Relaxed structures: VPtSe4

Biaxial strain was applied to VPtSe4 in the (100) plane. Positive strain is tensile. Indices refer to the conventional cell of the ordered crystal (C2/m). On the hexagonal axes of the simpler crystal in which V and Pt aren't told apart, (100) is of the type {0001}. The atoms and the rest of the lattice relaxed, so that the only stress is the imposed one.

VPtSe4 (C2/m), -0.8% biaxial strain in the (100) plane, spin-polarized, relaxed in PBE+D3(BJ) (GPAW):
{"group": "C2/m", "cell": {"a": 12.444, "b": 3.526, "c": 6.248, "beta": 119.85}, "sites": [["Pt", "2a", 0, 0, 0], ["Se", "4i", 0.1332, 0, 0.798], ["Se", "4i", 0.1332, 0.5, 0.304], ["V", "2d", 0, 0.5, 0.5]]}

VPtSe4 (C2/m), -1.6% biaxial strain in the (100) plane, spin-polarized, relaxed in PBE+D3(BJ) (GPAW):
{"group": "C2/m", "cell": {"a": 12.512, "b": 3.498, "c": 6.198, "beta": 119.46}, "sites": [["Pt", "2a", 0, 0, 0], ["Se", "4i", 0.1334, 0, 0.7981], ["Se", "4i", 0.1337, 0.5, 0.3049], ["V", "2d", 0, 0.5, 0.5]]}

VPtSe4 (C2/m), -2.4% biaxial strain in the (100) plane, spin-polarized, relaxed in PBE+D3(BJ) (GPAW):
{"group": "C2/m", "cell": {"a": 12.594, "b": 3.469, "c": 6.148, "beta": 119.04}, "sites": [["Pt", "2a", 0, 0, 0], ["Se", "4i", 0.1334, 0, 0.7982], ["Se", "4i", 0.134, 0.5, 0.3055], ["V", "2d", 0, 0.5, 0.5]]}

VPtSe4 (C2/m), -2.4% biaxial strain in the (100) plane, other dimensions held, spin-polarized, relaxed in PBE+D3(BJ) (GPAW):
{"group": "C2/m", "cell": {"a": 12.307, "b": 3.469, "c": 6.148, "beta": 119.64}, "sites": [["Pt", "2a", 0, 0, 0], ["Se", "4i", 0.1361, 0, 0.7997], ["Se", "4i", 0.1369, 0.5, 0.3087], ["V", "2d", 0, 0.5, 0.5]]}
